Sr2EuCu8Pb3 (Pnnm)

The starting structure is that of Sr3Au8Sn3 (Pnnm), with the Sr on one of its sites replaced by Eu, Sn replaced by Pb, and Au replaced by Cu.

Method
VASP relaxed the atoms and the lattice in PBE+U, with PBE PAW potentials (Cu, Sr_sv, Eu, Pb_d), a 520 eV cutoff, Gaussian smearing of 0.1 eV, U = 6 eV on Eu f and 3×2×6 k-points along the computed cell's own vectors. The spins are collinear and spin–orbit coupling is left out, so no moment has an orbital part. An atom's moment is the part within a sphere round it, so the atoms' moments needn't add up to the cell's.

Computing times, on virtual CPUs of a shared Intel Xeon server
Method | k-points | Work | Runs | Total CPU time
PBE+U (VASP) | 3×2×6 | 1 cell of 28 atoms, relaxed | 4 | 86 h
A total includes any relaxation, mostly from another method's geometry, and further runs for band edges, spin states, other properties or references, whose cells and meshes can differ.

The PBE+U formation energy is against the pure elements, each relaxed by the same method, and has no fitted corrections. In a test on known compounds, such values lay typically 0.05 eV per atom from measured enthalpies, and over 0.18 in one case of ten. It doesn't show whether the crystal is stable against other compounds.

Results
Property | Method and value
Net spin moment of the 28-atom cell | PBE+U gives 14.25 μB
Formation energy | PBE+U gives −0.067 eV/atom
Volume | PBE+U gives 21.37 Å³ per atom

In PBE+U the state given has parallel spins, and no gap or one of under 0.1 eV. Its spins started with sizes of 7 μB on Eu. The crystal was relaxed from a start with parallel spins. No other order was tried, so the true one is left open. The relaxation kept the symmetry of the atoms and their starting spins. Any distortions of under 0.02 Å were then averaged out.

Structure
The crystal is orthorhombic, Pnnm (No. 58), with a = 9.833 Å, b = 13.850 Å, c = 4.394 Å. These and the sites are of the conventional cell, and the computed one has 28 atoms.

Element | Site | Position | Spin moment in PBE+U (μB)
Cu | 4g | 0.2199, 0.0077, 0 | 0.00
Cu | 4g | 0.2733, 0.3982, 0 | 0.00
Cu | 4g | 0.2673, 0.6200, 0 | 0.00
Cu | 4g | 0.3496, 0.1603, 0 | 0.00
Sr | 4g | 0.0035, 0.8099, 0 | 0.00
Eu | 2c | 0, 1/2, 0 | 6.74
Pb | 4g | 0.6506, 0.1734, 0 | 0.00
Pb | 2b | 0, 0, 1/2 | 0.00